Crystal record: Nb2Co2GaP (I-42d)

This crystal was modelled from Nb2Co2GaSb (I-42d) by replacing Sb by P.

VASP relaxed the cell in HSE06, with PBE PAW potentials (P, Co, Ga_d, Nb_sv), a 450 eV cutoff, Gaussian smearing of 0.02 eV, 25% exact exchange screened at 0.2 1/Å, and energies, forces and stresses corrected to twice the k-points along each axis by r2SCAN's change. A copy was also relaxed with r2SCAN (VASP) and the machine-learned potential MACE-MPA-0.

Computing times, on virtual CPUs of a shared AMD EPYC server
Method | k-points | One run
HSE06 (VASP) | 3×3×3 | not given
r2SCAN (VASP) | 6×6×6 | not given
SCAN (VASP) | 6×6×6 | not given
TM (VASP) | 6×6×6 | not given
MACE-MPA-0 | n/a | under 1 s on 1 CPU
PBEsol+DMFT (w2dynamics) | 6×6×6 | 20 min on 8 CPUs
One run is the wall time to compute the 12-atom cell from scratch, at fixed geometry with those k-points, plus any analysis of its bands, orbitals and charges, which differs between methods. Semilocal runs correct the energies, forces and stresses of HSE06 (VASP) for a coarse k-mesh, and a single run's time leaves them out. DMFT's k-points and times are for primitive cells, which can have fewer atoms, and one run covers its bands and all the iterations of its loop.

The properties listed below are for a state with no moment on Co. The formation energy's elemental references include orthorhombic P. The HSE06 k-mesh is coarse, which can put its gap about 0.05 eV off.

Property | HSE06 | r2SCAN | MACE-MPA-0
Band gap (eV) | 0.98 | 0.79 | n/a
Formation energy (eV/atom) | −0.501 | −0.597 | −0.384
Volume per atom (Å³) | 14.39 | 14.63 | 15.20
Bulk modulus (GPa) | n/a | n/a | 167
Harmonic-mean electron mass (m_e) | n/a | 0.963 | n/a

In HSE06 the gap is direct; the valence edge is mainly Co d, Ga p and Co p; the conduction edge is mainly Co d and Nb d. Dynamical mean-field theory (PBEsol+DMFT in w2dynamics; U = 7.3 eV and J = 0.88 eV on Co d; U = 3 eV and J = 0.48 eV on Nb d; a static U of 2 eV on P p) describes the paramagnet at 600 K. Such results depend on U and J, and a gap is typically 0.6 eV off. The paramagnet is an insulator, whose gap is set by a wide band with few states. It has a gap of about 0.5 eV and no large unscreened d moment.

At 0 K, MACE-MPA-0 finds no imaginary vibration at the zone centre.

The crystal is tetragonal (I-42d). Its primitive cell in POSCAR format:
Nb2Co2GaP
1.0
-2.7818 2.7818 5.578
2.7818 -2.7818 5.578
2.7818 2.7818 -5.578
Co Ga Nb P
4 2 4 2
Direct
0.6042 0.625 0.4792
0.375 0.8542 0.9792
0.1458 0.125 0.5208
0.875 0.3958 0.0208
0.75 0.25 0.5
0 0 0
0.9978 0.4978 0.5
0.5022 0.0022 0.5
0.7522 0.7522 0
0.2478 0.2478 0
0.25 0.75 0.5
0.5 0.5 0